Relaxed structures from a DFT study of interstitial Cu in WO3 (P21/c)

They can include metastable forms and reference structures, such as a clean host or a free molecule. Learned potentials proposed many of the starting structures, and made any amorphous part.

A periodic cell (CuO120W40, charge +3), relaxed in r2SCAN:
161
Lattice="5.0934 -10.3897 7.7434 -10.3788 -5.1948 -7.7494 5.4774 -10.3897 -7.7316" pbc="T T T"
W -3.634 -14.408 -13.827
O -3.66 -14.63 -11.653
O -0.998 -16.568 -11.553
O -6.264 -11.446 -11.553
W 1.537 -14.174 -9.953
O -0.001 -18.423 -9.912
O -2.619 -17.972 -9.901
W -3.615 -14.274 -9.939
O -5.257 -13.269 -9.868
O 0.008 -13.195 -9.909
O -2.588 -12.798 -9.932
O -2.217 -20.583 -9.508
O -7.469 -10.226 -9.519
W -1.049 -21.995 -9.408
W -0.985 -16.855 -9.395
O -4.82 -15.826 -9.439
O 0.474 -15.802 -9.402
O -2.191 -15.414 -9.44
W -6.229 -11.757 -9.412
W -1.058 -11.571 -9.395
O -4.828 -10.623 -9.418
O -2.229 -10.193 -9.438
O 1.498 -19.176 -7.774
O -3.746 -14.006 -7.785
O 1.519 -13.966 -7.794
O 4.029 -11.922 -7.767
O -3.774 -8.789 -7.784
O -1.15 -22.368 -7.694
O -1.108 -17.24 -7.691
O -6.386 -12.029 -7.683
O -1.126 -11.993 -7.692
O -6.421 -6.817 -7.683
W 1.417 -19.585 -6.069
O -2.669 -15.821 -6.053
O -0.084 -15.386 -6.066
W -3.801 -14.419 -6.078
W 1.437 -14.392 -6.09
O -5.369 -10.199 -6.058
O -0.077 -10.158 -6.058
W -3.842 -9.213 -6.081
W 1.325 -9.024 -6.065
O -7.963 -5.415 -6.057
O -5.38 -4.981 -6.076
O 2.584 -20.99 -6.032
O -0.105 -20.577 -6.045
O 2.603 -15.789 -6.046
O 5.224 -15.396 -6.003
O -2.674 -10.592 -6.04
O 2.561 -10.557 -5.959
O 5.208 -10.174 -6.041
O 5.616 -12.748 -5.934
O 2.993 -23.586 -5.552
O 0.404 -23.174 -5.574
O 0.388 -17.975 -5.55
O -2.273 -13.211 -5.554
O 2.971 -13.191 -5.557
O 0.396 -12.769 -5.578
W 3.941 -11.667 -5.559
O 2.987 -8.011 -5.576
O -4.911 -7.588 -5.568
O 0.353 -7.512 -5.607
W -1.127 -22.211 -5.525
O -2.303 -18.394 -5.523
O 2.971 -18.414 -5.535
W -1.149 -16.994 -5.507
W 4.089 -17.007 -5.522
O -4.832 -12.79 -5.546
W -6.367 -11.856 -5.524
W -1.146 -11.801 -5.533
O -7.597 -8.008 -5.498
O -2.315 -7.985 -5.544
W -6.439 -6.61 -5.525
W -1.289 -6.507 -5.539
O 1.38 -19.803 -3.904
O -3.854 -14.608 -3.912
O 1.386 -14.607 -3.926
O 6.621 -14.529 -3.902
O -3.878 -9.419 -3.917
O 1.36 -9.337 -3.924
O -3.906 -4.217 -3.925
O 4.068 -21.755 -3.817
O -1.195 -16.565 -3.807
O 4.045 -16.562 -3.822
O -6.454 -11.412 -3.828
O -1.189 -11.37 -3.83
O 4.15 -11.45 -3.832
O -1.246 -6.15 -3.824
W 1.338 -19.372 -2.2
W 6.556 -19.315 -2.21
O -0.204 -18.404 -2.154
O 5.021 -18.381 -2.188
O -2.781 -17.983 -2.178
O 2.463 -17.961 -2.18
O 7.741 -17.953 -2.173
W -3.9 -14.165 -2.211
W 1.339 -14.178 -2.227
O -5.466 -13.201 -2.168
O -0.198 -13.197 -2.184
O -2.781 -12.759 -2.196
O 2.492 -12.778 -2.21
W -3.899 -9.022 -2.21
W 1.317 -8.962 -2.208
O -0.215 -7.997 -2.16
O -2.804 -7.587 -2.182
O 2.488 -7.578 -2.152
W 1.531 -3.92 -2.169
O -2.784 -2.384 -2.249
W 6.635 -14.171 -2.073
O 5.094 -13.231 -2.068
O 2.889 -10.178 -1.771
O -0.143 -2.836 -1.794
O 5.561 -20.972 -1.676
O 8.151 -20.509 -1.747
W 3.991 -16.753 -1.655
O -5.035 -15.775 -1.732
O 0.273 -15.786 -1.668
O 5.549 -15.809 -1.696
O -2.414 -15.385 -1.688
O 2.859 -15.35 -1.679
W -1.227 -11.588 -1.664
W 4.014 -11.568 -1.687
O -5.012 -10.603 -1.682
O 0.294 -10.594 -1.687
O -2.395 -10.183 -1.702
O 0.264 -5.412 -1.685
O -2.421 -4.98 -1.689
W -1.247 -16.781 -1.644
W -1.27 -6.377 -1.649
O -3.955 -13.994 -0.06
O 6.573 -19.141 -0.05
O 6.663 -14.025 -0.037
O 1.296 -13.932 -0.043
O -1.308 -11.997 0.041
O 1.337 -8.803 -0.04
O 1.441 -3.66 0.038
Cu -0.003 -2.595 0.001
O 3.936 -17.166 0.052
O 3.905 -11.951 0.052
O -1.335 -6.79 0.058
O 2.379 -15.759 1.704
O 5.008 -15.345 1.705
W 6.554 -14.409 1.702
W 1.173 -14.317 1.66
O -0.276 -10.18 1.68
O 5.02 -10.168 1.712
W 1.238 -9.176 1.674
O 7.678 -15.8 1.787
O 2.407 -10.587 1.773
O 2.417 -5.464 1.76
W 1.302 -4.118 1.931
O 5.474 -12.746 2.085
W 3.933 -11.806 2.087
O 2.807 -13.2 2.165
O 0.19 -12.75 2.18
W -1.389 -11.761 2.208
O 2.827 -8.021 2.188
O 0.177 -7.581 2.165
O 6.415 -14.527 3.848
O 1.165 -9.368 3.825
O 3.945 -11.447 3.916
W 3.787 -11.468 5.813

A periodic cell (CuO120W40, charge +2, atomic moments summing to 1 μB), relaxed in r2SCAN:
161
Lattice="5.0934 -10.3897 7.7434 -10.3788 -5.1948 -7.7494 5.4774 -10.3897 -7.7316" pbc="T T T"
W -3.65 -14.379 -13.811
O -1.01 -16.554 -11.565
O -3.709 -14.623 -11.642
O -6.288 -11.376 -11.568
O 0.009 -18.388 -9.904
O -2.582 -17.994 -9.936
W -3.729 -14.183 -9.941
W 1.541 -14.169 -9.928
O -5.271 -13.203 -9.897
O 0.016 -13.194 -9.878
O -2.583 -12.796 -9.947
O -7.525 -10.209 -9.452
O -2.235 -10.203 -9.452
W -1.054 -21.984 -9.391
O -2.236 -20.6 -9.437
W -1.06 -16.79 -9.396
O -4.852 -15.797 -9.355
O 0.456 -15.78 -9.433
O -2.241 -15.405 -9.428
W -6.35 -11.597 -9.404
W -1.064 -11.577 -9.393
O -4.838 -10.588 -9.422
O 1.528 -19.162 -7.778
O -3.754 -13.956 -7.778
O 1.524 -13.954 -7.796
O -3.771 -8.769 -7.789
O -1.122 -22.396 -7.683
O -1.124 -17.198 -7.688
O -6.427 -12.006 -7.696
O -1.148 -11.999 -7.689
O 4.145 -12.023 -7.663
O -6.437 -6.812 -7.682
O -0.064 -20.574 -6.065
W 1.421 -19.544 -6.07
O -0.084 -15.363 -6.081
O 5.188 -15.356 -6.064
W -3.838 -14.367 -6.075
W 1.411 -14.344 -6.082
O -5.365 -10.18 -6.067
O -0.075 -10.178 -6.07
O 5.219 -10.183 -6.059
W -3.848 -9.168 -6.082
W 1.458 -9.201 -6.077
O 2.622 -20.956 -6.003
O -2.682 -15.769 -6.03
O 2.588 -15.757 -6.037
O -2.679 -10.568 -6.034
O 2.619 -10.588 -6.034
O -7.954 -5.385 -6.04
O 0.404 -23.159 -5.551
O 0.382 -17.956 -5.575
O -4.912 -12.777 -5.567
O 0.369 -12.763 -5.58
O 5.665 -12.772 -5.556
O -2.301 -7.984 -5.559
O -4.915 -7.566 -5.585
O 3.026 -23.582 -5.526
W -1.149 -22.19 -5.526
O -2.305 -18.371 -5.537
O 2.98 -18.365 -5.535
W -1.171 -16.968 -5.525
W 4.06 -16.921 -5.524
O -2.317 -13.17 -5.533
O 2.972 -13.18 -5.523
W -6.437 -11.773 -5.534
W -1.177 -11.762 -5.534
W 4.132 -11.796 -5.524
O -7.598 -8.008 -5.523
O 2.994 -8.001 -5.538
O 0.404 -7.58 -5.547
W -6.476 -6.609 -5.533
W -1.12 -6.613 -5.536
O -3.942 -4.148 -3.96
O 1.381 -19.786 -3.916
O -3.911 -14.619 -3.915
O 1.364 -14.629 -3.924
O 6.652 -14.599 -3.899
O -3.903 -9.399 -3.931
O 1.367 -9.419 -3.921
O 4.135 -21.783 -3.825
O -1.185 -16.55 -3.82
O 4.057 -16.533 -3.816
O -6.485 -11.366 -3.828
O -1.18 -11.354 -3.823
O 4.107 -11.367 -3.805
O -1.206 -6.169 -3.838
W 1.341 -19.377 -2.208
W 6.644 -19.38 -2.199
O -0.18 -18.374 -2.165
O 5.115 -18.375 -2.163
O -2.774 -17.988 -2.187
O 2.51 -17.994 -2.183
O 7.805 -17.997 -2.178
W -3.931 -14.188 -2.21
W 1.351 -14.208 -2.222
W 6.644 -14.192 -2.19
O -5.458 -13.192 -2.167
O -0.172 -13.195 -2.155
O -2.773 -12.795 -2.215
O 2.495 -12.8 -2.247
W -3.937 -8.99 -2.224
W 1.336 -8.984 -2.221
O -0.201 -8.004 -2.172
O -2.788 -7.594 -2.203
O 2.496 -7.599 -2.209
W 1.354 -3.796 -2.204
O -0.177 -2.792 -2.158
O -2.78 -2.403 -2.202
O 5.107 -13.187 -2.11
O 5.546 -20.973 -1.66
O 8.145 -20.602 -1.676
O 5.536 -15.782 -1.662
O -2.422 -15.395 -1.698
O 2.85 -15.399 -1.677
W -1.262 -11.591 -1.68
W 4.024 -11.584 -1.711
O -5.017 -10.59 -1.683
O -2.409 -10.19 -1.731
O 2.861 -10.188 -1.743
W -1.263 -6.393 -1.669
O 0.252 -5.391 -1.684
O -2.436 -5 -1.736
W -1.256 -16.784 -1.644
W 4.03 -16.792 -1.643
O -5.016 -15.777 -1.631
O 0.261 -15.771 -1.623
O 0.298 -10.615 -1.611
O 6.619 -19.158 -0.033
O -3.943 -13.95 -0.036
O 6.633 -13.974 -0.026
O 1.384 -13.813 0.008
O -1.373 -11.989 0.029
O 3.707 -12.012 0.031
O 1.327 -8.716 -0.045
O -1.348 -6.79 0.04
O 1.336 -3.578 -0.036
O 3.966 -17.204 0.065
Cu 1.674 -11.987 0.534
O 2.398 -15.791 1.679
O 7.708 -15.782 1.72
O -0.269 -15.354 1.668
O 5.013 -15.37 1.684
W 6.551 -14.394 1.677
O 2.351 -10.604 1.66
O 5.002 -10.175 1.655
O -0.277 -10.112 1.656
W 1.193 -9.045 1.675
O 2.399 -5.403 1.716
W 1.244 -4.003 1.665
W 1.257 -14.438 1.773
O 0.279 -12.618 1.974
O 5.481 -12.748 2.158
W -1.395 -11.74 2.187
O 2.798 -8.005 2.201
O 0.181 -7.512 2.167
O 2.825 -13.173 2.273
W 3.982 -11.752 2.263
O 6.481 -14.587 3.827
O 1.202 -9.394 3.82
O 3.937 -11.312 3.953
W 3.855 -11.586 6.111

A periodic cell (CuO120W40, charge +1), relaxed in r2SCAN:
161
Lattice="5.0934 -10.3897 7.7434 -10.3788 -5.1948 -7.7494 5.4774 -10.3897 -7.7316" pbc="T T T"
W -3.652 -14.383 -13.82
O -3.707 -14.611 -11.656
O -1.014 -16.564 -11.563
O -6.304 -11.379 -11.573
O -2.58 -17.996 -9.967
O 0.011 -18.398 -9.911
W -3.741 -14.192 -9.95
W 1.531 -14.195 -9.94
O -5.278 -13.205 -9.912
O 0.004 -13.201 -9.906
O -2.595 -12.794 -9.933
O -2.207 -20.593 -9.462
O -7.519 -10.208 -9.471
W -1.048 -21.99 -9.408
W -1.071 -16.797 -9.405
O -4.843 -15.806 -9.405
O 0.453 -15.796 -9.418
O -2.236 -15.403 -9.443
W -6.344 -11.597 -9.418
W -1.066 -11.588 -9.402
O -4.825 -10.592 -9.445
O -2.223 -10.184 -9.442
O 1.503 -19.159 -7.792
O -3.768 -13.971 -7.798
O 1.507 -13.96 -7.782
O -3.771 -8.763 -7.792
O -1.124 -22.376 -7.694
O -1.147 -17.203 -7.696
O -6.409 -11.992 -7.707
O -1.127 -11.989 -7.692
O 4.154 -12.013 -7.676
O -6.436 -6.817 -7.7
W 1.437 -19.558 -6.083
O 2.607 -15.764 -6.05
O -0.084 -15.365 -6.054
O 5.203 -15.373 -6.071
W -3.847 -14.371 -6.09
W 1.446 -14.37 -6.075
O -5.358 -10.174 -6.065
W -3.841 -9.176 -6.083
W 1.449 -9.18 -6.076
O -5.391 -4.971 -6.062
O 2.598 -20.957 -6.043
O -0.092 -20.55 -6.046
O -2.682 -15.765 -6.039
O -2.669 -10.559 -6.045
O 2.604 -10.577 -6.042
O -0.078 -10.167 -6.034
O 5.194 -10.175 -6.041
O -7.978 -5.392 -6.046
O 2.966 -23.569 -5.55
O 0.375 -23.158 -5.572
O -2.322 -18.368 -5.555
O 2.963 -18.357 -5.556
O 0.365 -17.956 -5.579
O -2.323 -13.169 -5.565
O -4.92 -12.778 -5.587
O 0.368 -12.774 -5.551
O 5.651 -12.773 -5.566
O -7.607 -7.991 -5.554
O 2.977 -7.98 -5.564
O -4.918 -7.569 -5.579
O 0.384 -7.545 -5.564
W -1.153 -22.171 -5.539
W -1.158 -16.954 -5.535
W 4.122 -16.966 -5.525
O 2.966 -13.173 -5.536
W -6.45 -11.78 -5.55
W -1.162 -11.776 -5.53
W 4.127 -11.782 -5.526
O -2.311 -7.959 -5.544
W -6.458 -6.595 -5.536
W -1.156 -6.577 -5.543
O 1.404 -19.771 -3.915
O 1.411 -14.659 -3.905
O -3.906 -14.605 -3.931
O 6.691 -14.629 -3.942
O -3.889 -9.402 -3.93
O 1.421 -9.408 -3.913
O -3.9 -4.22 -3.923
O 4.056 -21.753 -3.819
O -1.2 -16.562 -3.825
O 4.06 -16.539 -3.814
O -6.492 -11.378 -3.84
O -1.221 -11.375 -3.82
O 4.08 -11.371 -3.804
O -1.194 -6.131 -3.845
W 1.351 -19.378 -2.205
W 6.66 -19.402 -2.208
O -0.184 -18.395 -2.17
O 5.108 -18.404 -2.186
O -2.782 -18.003 -2.219
O 7.79 -17.993 -2.176
O 2.489 -17.944 -2.181
W -3.938 -14.201 -2.22
W 1.334 -14.208 -2.209
W 6.659 -14.21 -2.238
O -5.473 -13.213 -2.174
O -0.182 -13.214 -2.184
O 5.118 -13.232 -2.194
O -2.785 -12.806 -2.194
O 2.489 -12.807 -2.227
W -3.935 -8.994 -2.221
W 1.339 -8.994 -2.206
O -0.185 -8.003 -2.203
O -2.776 -7.6 -2.209
O 2.507 -7.614 -2.173
W 1.347 -3.815 -2.23
O -0.188 -2.816 -2.176
O -2.785 -2.414 -2.189
O 5.551 -20.993 -1.695
O 8.155 -20.602 -1.689
W -1.258 -16.8 -1.663
W 4.056 -16.836 -1.666
O -5.019 -15.809 -1.692
O 0.282 -15.812 -1.665
O 5.576 -15.81 -1.687
O -2.417 -15.405 -1.713
W -1.262 -11.594 -1.666
W 4.021 -11.604 -1.703
O -5.003 -10.609 -1.706
O 0.266 -10.607 -1.695
O -2.416 -10.201 -1.697
W -1.26 -6.398 -1.669
O 0.267 -5.405 -1.689
O -2.426 -5.01 -1.7
O 2.862 -10.225 -1.648
O 2.94 -15.317 -1.54
O -3.968 -13.984 -0.055
O 6.656 -13.95 -0.056
O 1.291 -8.767 -0.055
O 1.324 -3.572 -0.065
O 6.594 -19.169 -0.045
O 3.988 -17.271 0.036
Cu 3.78 -14.288 0.035
O 1.32 -13.934 -0.021
O 3.95 -12.216 -0.002
O -1.322 -12.006 0.043
O -1.322 -6.816 0.035
O 4.937 -15.293 1.52
O 5.007 -10.189 1.646
W 1.253 -3.992 1.64
O 2.399 -15.765 1.668
O 7.669 -15.778 1.709
W 1.212 -14.364 1.697
W 6.567 -14.351 1.656
O 2.421 -10.576 1.657
O -0.272 -10.177 1.689
W 1.246 -9.18 1.653
O 2.418 -5.381 1.673
O 2.779 -13.175 2.192
O 0.171 -12.758 2.188
O 5.457 -12.76 2.166
W -1.373 -11.772 2.205
W 3.93 -11.759 2.217
O 2.773 -7.978 2.172
O 0.171 -7.576 2.177
O 6.446 -14.617 3.798
O 1.229 -9.413 3.814
O 3.879 -11.357 3.919
W 3.844 -11.616 6.089

A periodic cell (CuO48W16, charge +1), relaxed in r2SCAN:
65
Lattice="0 -10.3897 0 10.5708 0 0.0118 5.0934 -5.1948 7.7434" pbc="T T T"
O 3.944 -7.014 0.008
O 9.232 -6.839 0.069
O 3.958 -1.7 0.053
O 9.242 -1.626 0.097
Cu 3.639 -9.125 0.151
O 4.95 -10.096 1.54
O 7.67 -10.599 1.737
O 2.401 -10.541 1.674
O 10.268 -10.18 1.727
W 6.56 -9.183 1.664
W 11.674 -9.049 1.742
O 2.441 -5.389 1.667
O 7.68 -5.341 1.716
O 5.002 -4.987 1.675
O 10.312 -5.004 1.683
W 1.255 -4.018 1.663
W 6.429 -3.859 1.69
W 9.22 -11.817 2.236
W 3.792 -11.709 2.206
O 2.788 -7.996 2.182
O 8.051 -7.979 2.244
O 5.478 -7.559 2.179
O 10.703 -7.549 2.229
W 3.946 -6.583 2.237
W 9.061 -6.477 2.233
O 8.052 -2.806 2.236
O 10.748 -2.395 2.207
O 5.437 -2.336 2.17
O 2.76 -2.786 2.251
O 6.451 -9.427 3.836
O 6.481 -4.271 3.848
O 11.779 -4.27 3.828
O 3.87 -11.301 3.904
O 11.77 -9.436 3.855
O 3.889 -6.184 3.94
O 9.095 -6.094 3.946
O 9.18 -11.378 3.951
O 7.579 -12.809 5.516
O 12.897 -12.815 5.516
W 6.438 -9.002 5.544
O 7.57 -7.581 5.548
W 6.44 -3.826 5.544
W 11.753 -3.821 5.528
O 4.907 -13.215 5.566
O 10.213 -13.229 5.567
W 11.757 -9.023 5.566
O 4.893 -8.03 5.602
O 10.192 -8.008 5.571
O 12.88 -7.62 5.576
W 9.116 -11.613 6.055
W 14.414 -11.627 6.111
O 5.332 -10.599 6.085
O 10.606 -10.593 6.117
O 7.935 -10.231 6.083
O 13.205 -10.239 6.089
W 9.149 -6.46 6.099
W 14.422 -6.421 6.129
O 5.366 -5.422 6.097
O 10.637 -5.415 6.09
O 13.246 -5.041 6.063
O 7.992 -4.944 6.233
O 11.77 -13.956 7.703
O 6.348 -13.902 7.743
O 6.42 -8.768 7.709
O 11.66 -8.73 7.721

A periodic cell (CuO120W40, charge +1), relaxed in r2SCAN:
161
Lattice="5.0934 -10.3897 7.7434 -10.3788 -5.1948 -7.7494 5.4774 -10.3897 -7.7316" pbc="T T T"
W -3.674 -14.361 -13.822
O -3.735 -14.594 -11.658
O -1.03 -16.531 -11.569
O -6.318 -11.348 -11.573
O -2.589 -17.98 -9.971
W -3.761 -14.17 -9.953
O 0.009 -18.364 -9.912
W 1.518 -14.169 -9.945
O -5.287 -13.171 -9.913
O -0.003 -13.169 -9.915
O -2.604 -12.776 -9.94
O -2.233 -20.574 -9.458
O -7.539 -10.184 -9.476
W -1.069 -21.966 -9.404
W -1.088 -16.77 -9.408
O -4.865 -15.771 -9.396
O 0.429 -15.761 -9.414
O -2.259 -15.384 -9.446
W -6.365 -11.571 -9.417
W -1.086 -11.568 -9.4
O -4.846 -10.563 -9.429
O -2.242 -10.165 -9.443
O 1.507 -19.137 -7.789
O -3.775 -13.94 -7.796
O 1.496 -13.931 -7.781
O -3.781 -8.733 -7.79
O -1.155 -22.36 -7.692
O -1.17 -17.184 -7.701
O -6.444 -11.972 -7.708
O -1.157 -11.98 -7.693
O 4.119 -11.99 -7.673
O -6.457 -6.802 -7.703
O -0.102 -20.54 -6.064
W 1.412 -19.528 -6.081
O 2.59 -15.742 -6.054
O -0.102 -15.351 -6.069
O 5.185 -15.359 -6.071
W 1.428 -14.355 -6.078
W -3.865 -14.345 -6.092
O -5.378 -10.16 -6.079
W -3.865 -9.157 -6.084
W 1.423 -9.153 -6.075
O -7.992 -5.364 -6.052
O 2.584 -20.937 -6.028
O -2.704 -15.747 -6.038
O -2.689 -10.535 -6.043
O 2.587 -10.549 -6.022
O -0.097 -10.153 -6.043
O 5.179 -10.16 -6.049
O 0.347 -23.141 -5.571
O -2.341 -18.345 -5.555
O 0.34 -17.945 -5.584
O -2.354 -13.146 -5.554
O -4.953 -12.765 -5.59
O 5.618 -12.759 -5.563
O -7.636 -7.961 -5.553
O 2.949 -7.954 -5.554
O -4.946 -7.558 -5.577
O 0.361 -7.524 -5.586
O 2.937 -23.544 -5.536
W -1.178 -22.149 -5.538
O 2.94 -18.336 -5.546
W -1.184 -16.931 -5.539
W 4.106 -16.949 -5.52
O 2.935 -13.147 -5.522
O 0.337 -12.762 -5.55
W -6.478 -11.755 -5.548
W -1.182 -11.756 -5.528
W 4.096 -11.756 -5.52
O -2.341 -7.928 -5.529
W -6.479 -6.573 -5.54
W -1.183 -6.553 -5.541
O 1.382 -19.76 -3.915
O -3.937 -14.592 -3.929
O 1.386 -14.641 -3.909
O 6.667 -14.61 -3.938
O -3.911 -9.389 -3.93
O 1.386 -9.388 -3.912
O -3.915 -4.195 -3.927
O 4.051 -21.729 -3.817
O -1.211 -16.539 -3.829
O 4.043 -16.514 -3.812
O -6.506 -11.35 -3.839
O -1.236 -11.348 -3.821
O 4.068 -11.338 -3.801
O -1.193 -6.103 -3.844
W 1.334 -19.357 -2.206
W 6.643 -19.383 -2.208
O -0.198 -18.37 -2.174
O 5.098 -18.373 -2.18
O -2.794 -17.984 -2.227
O 7.778 -17.977 -2.184
O 2.477 -17.93 -2.188
W -3.957 -14.179 -2.22
W 1.317 -14.184 -2.215
W 6.638 -14.184 -2.235
O -5.485 -13.182 -2.175
O -0.197 -13.188 -2.191
O 5.104 -13.196 -2.202
O -2.796 -12.79 -2.2
O 2.476 -12.784 -2.238
W -3.948 -8.973 -2.223
W 1.324 -8.973 -2.205
O -0.193 -7.974 -2.19
O -2.781 -7.583 -2.216
O 2.499 -7.597 -2.184
W 1.327 -3.79 -2.231
O -0.201 -2.783 -2.17
O -2.795 -2.391 -2.196
O 5.53 -20.965 -1.68
O 8.134 -20.579 -1.69
W -1.276 -16.778 -1.664
W 4.036 -16.811 -1.665
O -5.041 -15.776 -1.671
O 0.259 -15.784 -1.661
O 5.552 -15.779 -1.675
O -2.44 -15.387 -1.713
W -1.28 -11.575 -1.664
W 4.004 -11.581 -1.701
O -5.028 -10.576 -1.692
O 0.246 -10.583 -1.684
O -2.437 -10.185 -1.697
W -1.276 -6.376 -1.663
O 0.248 -5.376 -1.678
O -2.444 -4.99 -1.699
O 2.916 -15.303 -1.564
O 2.84 -10.205 -1.646
O -3.985 -13.949 -0.053
O 6.628 -13.922 -0.059
O 1.307 -3.547 -0.06
O 6.588 -19.152 -0.043
O 3.948 -17.24 0.039
O 1.314 -13.912 -0.036
O 3.931 -12.194 -0.004
O -1.349 -11.995 0.042
O 1.281 -8.736 -0.049
O -1.34 -6.798 0.04
Cu 3.723 -14.286 0.073
O 4.922 -15.276 1.524
O 4.992 -10.174 1.626
W 1.227 -3.966 1.644
O 2.39 -15.724 1.671
O 7.651 -15.75 1.712
O -0.307 -15.353 1.657
W 1.18 -14.326 1.688
W 6.541 -14.327 1.652
O 2.41 -10.551 1.654
O -0.283 -10.167 1.677
W 1.231 -9.163 1.654
O 2.397 -5.356 1.681
O 2.76 -13.141 2.189
O 0.139 -12.75 2.175
O 5.443 -12.739 2.17
W -1.411 -11.741 2.207
W 3.917 -11.731 2.218
O 2.745 -7.955 2.184
O 0.146 -7.565 2.193
O 6.414 -14.591 3.799
O 1.202 -9.404 3.815
O 3.873 -11.324 3.919
W 3.825 -11.59 6.095

A periodic cell (CuO120W40, charge +2, atomic moments summing to 1 μB), relaxed in r2SCAN:
161
Lattice="5.0934 -10.3897 7.7434 -10.3788 -5.1948 -7.7494 5.4774 -10.3897 -7.7316" pbc="T T T"
W -3.695 -14.324 -13.821
O -3.72 -14.581 -11.668
O -1.025 -16.57 -11.553
O -6.302 -11.342 -11.574
W -3.781 -14.152 -9.965
O -2.619 -17.951 -9.922
W 1.556 -14.195 -9.939
O -5.321 -13.192 -9.94
O 0.011 -13.203 -9.863
O -2.62 -12.765 -9.948
O -0.053 -18.381 -9.813
W -1.059 -11.58 -9.456
O -2.21 -10.192 -9.502
W -1.072 -21.978 -9.396
O -2.225 -20.578 -9.446
W -1.121 -16.715 -9.387
O -4.823 -15.788 -9.437
O 0.441 -15.791 -9.424
O -2.241 -15.322 -9.428
W -6.354 -11.58 -9.401
O -4.817 -10.607 -9.426
O 0.461 -10.603 -9.4
O -7.504 -10.182 -9.438
O 1.579 -19.202 -7.777
O -3.803 -13.952 -7.802
O 1.561 -14.016 -7.791
O -3.719 -8.814 -7.808
O -1.171 -22.405 -7.695
O -1.177 -17.152 -7.687
O -6.426 -12.011 -7.701
O -1.197 -11.965 -7.701
O 4.162 -12.004 -7.693
O -6.457 -6.776 -7.702
O -0.078 -20.565 -6.077
O 2.626 -15.846 -6.052
O -0.056 -15.378 -6.055
W 1.505 -14.453 -6.091
W -3.867 -14.377 -6.097
O -5.374 -10.167 -6.108
O -0.073 -10.184 -6.12
O 5.207 -10.173 -6.066
W 1.457 -9.19 -6.083
W -3.941 -9.073 -6.097
O -5.368 -4.971 -6.057
O 2.594 -20.977 -5.978
W 1.443 -19.589 -6.022
O -2.685 -15.761 -6.035
O 5.208 -15.381 -6.042
O 2.61 -10.59 -6.034
O -7.981 -5.366 -6.022
O -2.71 -10.526 -5.795
O 0.434 -12.789 -5.665
W -1.073 -11.86 -5.704
O -4.927 -7.532 -5.655
O 0.366 -23.141 -5.584
O -2.313 -18.377 -5.556
O 0.374 -17.965 -5.614
O -2.274 -13.192 -5.612
O 3.003 -13.217 -5.556
O -4.89 -12.751 -5.577
O 5.675 -12.765 -5.573
O -7.592 -7.982 -5.555
O 0.37 -7.597 -5.571
O 2.983 -23.566 -5.542
W -1.199 -22.154 -5.533
O 3.004 -18.403 -5.531
W -1.171 -16.973 -5.54
W 4.166 -17.017 -5.513
W -6.451 -11.79 -5.537
W 4.129 -11.799 -5.533
O -2.333 -7.977 -5.52
O 2.973 -7.991 -5.519
W -1.153 -6.597 -5.514
W -6.533 -6.524 -5.545
O 1.353 -19.777 -3.937
O -3.903 -14.58 -3.943
O 1.411 -14.6 -3.926
O 6.68 -14.589 -3.904
O -1.02 -11.465 -3.887
Cu -2.531 -10.366 -3.875
O 1.372 -9.423 -3.914
O -4.07 -9.304 -3.86
O -3.899 -4.2 -3.92
O 4.125 -21.782 -3.799
O -1.194 -16.579 -3.827
O 4.102 -16.586 -3.811
O -6.466 -11.356 -3.832
O 4.083 -11.384 -3.826
O -1.192 -6.198 -3.804
W 1.333 -19.376 -2.217
W 6.677 -19.403 -2.203
O 5.112 -18.416 -2.152
O -2.785 -17.979 -2.204
O 2.494 -17.992 -2.193
O 7.79 -17.982 -2.21
W 1.439 -14.255 -2.203
W -3.939 -14.18 -2.234
W 6.634 -14.174 -2.197
O -5.464 -13.182 -2.175
O 5.088 -13.208 -2.158
O -2.761 -12.799 -2.228
O 2.499 -12.797 -2.193
W 1.357 -8.99 -2.21
O -0.205 -8.028 -2.171
O 2.482 -7.581 -2.202
W 1.358 -3.793 -2.21
O -0.183 -2.813 -2.173
O -2.78 -2.402 -2.192
O -0.191 -18.404 -2.137
O -0.166 -13.245 -2.095
O -2.822 -7.584 -2.131
O -2.378 -10.245 -1.951
W -4.022 -8.917 -2.042
O 8.163 -20.589 -1.693
W -1.267 -16.769 -1.667
W 4.079 -16.844 -1.658
O -5.011 -15.787 -1.698
O 0.275 -15.807 -1.69
O 5.556 -15.8 -1.664
O -2.419 -15.377 -1.723
O 2.887 -15.413 -1.724
W -1.153 -11.705 -1.652
W 4.037 -11.587 -1.661
O 2.87 -10.193 -1.711
W -1.226 -6.402 -1.65
O 0.285 -5.409 -1.673
O -2.407 -5.016 -1.711
O -5.019 -10.595 -1.629
O 0.283 -10.613 -1.638
O -3.956 -13.951 -0.056
O 6.649 -19.152 -0.041
O 1.363 -14.002 -0.046
O 6.6 -13.97 -0.037
O 3.96 -11.999 0.046
O 1.333 -8.766 -0.046
O 1.325 -3.585 -0.044
O 3.957 -17.217 0.052
O -1.376 -11.965 0.059
O -1.288 -6.826 0.056
O 2.419 -15.79 1.718
O 7.693 -15.774 1.707
O 5.011 -15.381 1.695
W 1.267 -14.399 1.662
W 6.524 -14.369 1.671
O 2.411 -10.596 1.69
O -0.276 -10.173 1.678
O 5.001 -10.176 1.673
W 1.261 -9.199 1.655
O 2.417 -5.39 1.713
W 1.249 -3.997 1.663
O 0.19 -12.764 2.133
O 2.785 -13.189 2.2
O 5.469 -12.771 2.174
W -1.334 -11.793 2.213
W 3.927 -11.79 2.211
O 2.803 -8.003 2.205
O 0.228 -7.588 2.195
O 6.489 -14.607 3.829
O 1.21 -9.437 3.828
O 3.89 -11.367 3.916
W 3.856 -11.604 6.074
